Crystal record: ZrGeO4 (P4/nbm)

This crystal was derived from SnGeO4 (Pnc2; itself made from SnO2 by substitution) by replacing Sn by Zr.

PBEsol: plane-wave DFT (GPAW), gave the structure
HSE03: hybrid DFT (VASP), at the PBEsol geometry
MACE-MPA-0: machine-learned potential, relaxed for itself

Computing times, on virtual CPUs of a shared server
Method | k-points | One run
PBEsol (GPAW) | 5×6×5 | 5.2 min on 2 CPUs
SCAN (VASP) | 5×6×5 | not given
HSE03 (VASP) | 3×3×3 | not given
MACE-MPA-0 | n/a | under 1 s on 1 CPU
One run is the wall time to compute the 12-atom cell from scratch, at fixed geometry with those k-points, plus any analysis of its bands, orbitals and charges, which differs between methods.

The HSE03 k-mesh misses a band edge, which was reached by a step of 0.09 eV along the PBEsol bands. In PBEsol, the conduction edge lies off the points of symmetry and was only roughly located, which at times puts the electron mass 10% or more off.

The crystal is tetragonal (P4/nbm). Its primitive cell in extended XYZ format, in Å:
12
Lattice="4.711 0 0 0 5.1114 0 0 0 5.1114" pbc="T T T"
O 3.554 0.954 2.879
O 3.553 4.157 4.788
O 1.158 0.954 4.788
O 1.157 4.157 2.879
O 1.158 1.601 2.232
O 1.157 3.51 0.324
O 3.554 1.601 0.324
O 3.553 3.51 2.232
Ge 2.356 0 3.833
Ge 2.356 2.556 1.278
Zr 0 2.556 3.834
Zr 0 0 1.278

At 0 K, PBEsol finds no imaginary vibration at the zone centre.

Property | Method and value
Band gap (eV) | PBEsol gives 3.54, HSE03 gives 5.09
Formation energy (eV/atom) | PBEsol gives −2.623, MACE-MPA-0 gives −2.645
Volume per atom (Å³) | PBEsol gives 10.26, MACE-MPA-0 gives 10.74
Bulk modulus (GPa) | PBEsol gives 236, MACE-MPA-0 gives 219
Harmonic-mean electron mass (m_e) | PBEsol gives 0.976

In PBEsol the gap is indirect; the valence edge is mainly O p; the conduction edge is mainly Zr d.

A sample of this composition has been made, with a cell that fits I41/amd (Hirano et al., 2002).